Magnetic moments of LiY4Cr3Sn4 (P63mc)

The starting structure is that of LiTmSn (P63mc), with the Li on one of its sites replaced by Cr, and Tm replaced by Y.

Method
VASP relaxed the atoms and the lattice in PBE, with PBE PAW potentials (Li_sv, Cr_pv, Y_sv, Sn_d), a 520 eV cutoff, Gaussian smearing of 0.1 eV and 3×3×4 k-points along the computed cell's own vectors. The spins are collinear and spin–orbit coupling is left out, so no moment has an orbital part. An atom's moment is the part within a sphere round it, so the atoms' moments needn't add up to the cell's. In a test, such moments on V to Ni lay typically 0.2 to 0.4 μB from measured ordered moments. In a test, a search of spin orders like the one below ended with antiparallel spins for three in four known antiferromagnets, and with parallel ones for seven in eight ferromagnets.

Computing times, on virtual CPUs of a shared Intel Xeon server
Method | k-points | Work | Runs | Total CPU time
PBE (VASP) | 3×3×4 | 1 cell of 24 atoms, relaxed | 6 | 9.6 h
A total includes any relaxation, mostly from another method's geometry, and further runs for band edges, spin states, other properties or references, whose cells and meshes can differ.

The PBE formation energy is against the pure elements, each relaxed by the same method, and has no fitted corrections. In a test on known compounds, such values lay typically 0.05 eV per atom from measured enthalpies, and over 0.18 in one case of ten. It doesn't show whether the crystal is stable against other compounds.

Structure
The crystal is hexagonal, P63mc (No. 186), with a = 9.482 Å, c = 7.195 Å. These and the sites are of the conventional cell, and the computed one has 24 atoms.

Element | Site | Position | Spin moment in PBE (μB)
Li | 2b | 2/3, 1/3, 0.3255 | 0.00
Cr | 6c | 0.1671, 0.3342, 0.2040 | 3.61
Y | 2a | 0, 0, 0.0010 | 0.15
Y | 6c | 0.5147, 0.0293, 0.0051 | 0.05
Sn | 6c | 0.3365, 0.1682, 0.2807 | −0.06
Sn | 2b | 1/3, 2/3, 0.2328 | −0.06

Results
Net spin moment of the 24-atom cell: PBE gives 24.97 μB
Formation energy: PBE gives −0.346 eV/atom
Volume: PBE gives 23.35 Å³ per atom

In PBE the state given has parallel spins, and no gap or one of under 0.1 eV. Its spins started with sizes of 3 μB on Cr. The crystal was first relaxed from a start with parallel spins, and two other patterns of signs were then tried at that geometry. The first state is the one given. The nearest other had antiparallel spins that don't cancel, with a net moment of 17.08 μB for this cell, and lay 21 meV per atom of Cr above it. An order that wasn't tried may lie lower. The relaxation kept the symmetry of the atoms and their starting spins. Any distortions of under 0.02 Å were then averaged out.